Relaxed structures: NbRh

The amount of W in NbRh was varied, by putting it in place of one Nb atom in cells of 32, 16 and 8 atoms. In each cell the atoms and the lattice relaxed.

NbRh (P4/mmm), relaxed in LAK (VASP):
{"group": "P4/mmm", "cell": {"a": 2.895, "c": 3.902}, "sites": [["Nb", "1a", 0, 0, 0], ["Rh", "1d", 0.5, 0.5, 0.5]]}

W substituting for Nb in NbRh (P4/mmm), 6.25% W, relaxed in r2SCAN (our DFT code):
{"group": "I4/mmm", "cell": {"a": 8.048, "c": 15.394}, "sites": [["Nb", "2b", 0, 0, 0.5], ["Nb", "4c", 0, 0.5, 0], ["Nb", "4d", 0, 0.5, 0.25], ["Nb", "4e", 0, 0, 0.2532], ["Nb", "8f", 0.25, 0.25, 0.25], ["Nb", "8h", 0.2389, 0.2389, 0], ["Rh", "16n", 0, 0.2478, 0.1261], ["Rh", "16n", 0, 0.25, 0.3782], ["W", "2a", 0, 0, 0]]}

W substituting for Nb in NbRh (P4/mmm), 6.25% W, relaxed in PBEsol (our DFT code):
{"group": "I4/mmm", "cell": {"a": 7.991, "c": 15.321}, "sites": [["Nb", "2b", 0, 0, 0.5], ["Nb", "4c", 0, 0.5, 0], ["Nb", "4d", 0, 0.5, 0.25], ["Nb", "4e", 0, 0, 0.2528], ["Nb", "8f", 0.25, 0.25, 0.25], ["Nb", "8h", 0.2411, 0.2411, 0], ["Rh", "16n", 0, 0.2479, 0.1257], ["Rh", "16n", 0, 0.2502, 0.3772], ["W", "2a", 0, 0, 0]]}

W substituting for Nb in NbRh (P4/mmm), 6.25% W, relaxed in HSE06 (our DFT code):
{"group": "I4/mmm", "cell": {"a": 8.014, "c": 15.319}, "sites": [["Nb", "2b", 0, 0, 0.5], ["Nb", "4c", 0, 0.5, 0], ["Nb", "4d", 0, 0.5, 0.25], ["Nb", "4e", 0, 0, 0.2537], ["Nb", "8f", 0.25, 0.25, 0.25], ["Nb", "8h", 0.2357, 0.2357, 0], ["Rh", "16n", 0, 0.2482, 0.1268], ["Rh", "16n", 0, 0.2493, 0.3798], ["W", "2a", 0, 0, 0]]}

W substituting for Nb in NbRh (P4/mmm), 12.5% W, relaxed in r2SCAN (our DFT code):
{"group": "I4/mmm", "cell": {"a": 8.03, "c": 7.703}, "sites": [["Nb", "2b", 0, 0, 0.5], ["Nb", "4c", 0, 0.5, 0], ["Nb", "8h", 0.2383, 0.2383, 0], ["Rh", "16n", 0, 0.2481, 0.2549], ["W", "2a", 0, 0, 0]]}

W substituting for Nb in NbRh (P4/mmm), 12.5% W, relaxed in PBEsol (our DFT code):
{"group": "I4/mmm", "cell": {"a": 7.969, "c": 7.673}, "sites": [["Nb", "2b", 0, 0, 0.5], ["Nb", "4c", 0, 0.5, 0], ["Nb", "8h", 0.2405, 0.2405, 0], ["Rh", "16n", 0, 0.2483, 0.2533], ["W", "2a", 0, 0, 0]]}

W substituting for Nb in NbRh (P4/mmm), 12.5% W, relaxed in HSE06 (our DFT code):
{"group": "I4/mmm", "cell": {"a": 8.005, "c": 7.652}, "sites": [["Nb", "2b", 0, 0, 0.5], ["Nb", "4c", 0, 0.5, 0], ["Nb", "8h", 0.2358, 0.2358, 0], ["Rh", "16n", 0, 0.2483, 0.2568], ["W", "2a", 0, 0, 0]]}

W substituting for Nb in NbRh (P4/mmm), 25% W, relaxed in r2SCAN (our DFT code):
{"group": "I4/mmm", "cell": {"a": 5.63, "c": 7.748}, "sites": [["Nb", "2b", 0, 0, 0.5], ["Nb", "4c", 0, 0.5, 0], ["Rh", "8f", 0.25, 0.25, 0.25], ["W", "2a", 0, 0, 0]]}

W substituting for Nb in NbRh (P4/mmm), 25% W, relaxed in PBEsol (our DFT code):
{"group": "I4/mmm", "cell": {"a": 5.594, "c": 7.709}, "sites": [["Nb", "2b", 0, 0, 0.5], ["Nb", "4c", 0, 0.5, 0], ["Rh", "8f", 0.25, 0.25, 0.25], ["W", "2a", 0, 0, 0]]}

W substituting for Nb in NbRh (P4/mmm), 25% W, relaxed in LAK (VASP):
{"group": "I4/mmm", "cell": {"a": 5.715, "c": 7.848}, "sites": [["Nb", "2b", 0, 0, 0.5], ["Nb", "4c", 0, 0.5, 0], ["Rh", "8f", 0.25, 0.25, 0.25], ["W", "2a", 0, 0, 0]]}

W substituting for Nb in NbRh (P4/mmm), 25% W, relaxed in HSE06 (our DFT code):
{"group": "I4/mmm", "cell": {"a": 5.603, "c": 7.715}, "sites": [["Nb", "2b", 0, 0, 0.5], ["Nb", "4c", 0, 0.5, 0], ["Rh", "8f", 0.25, 0.25, 0.25], ["W", "2a", 0, 0, 0]]}

W substituting for Nb in NbRh (P4/mmm), 25% W, relaxed in WC (SIESTA):
{"group": "I4/mmm", "cell": {"a": 5.617, "c": 7.737}, "sites": [["Nb", "2b", 0, 0, 0.5], ["Nb", "4c", 0, 0.5, 0], ["Rh", "8f", 0.25, 0.25, 0.25], ["W", "2a", 0, 0, 0]]}
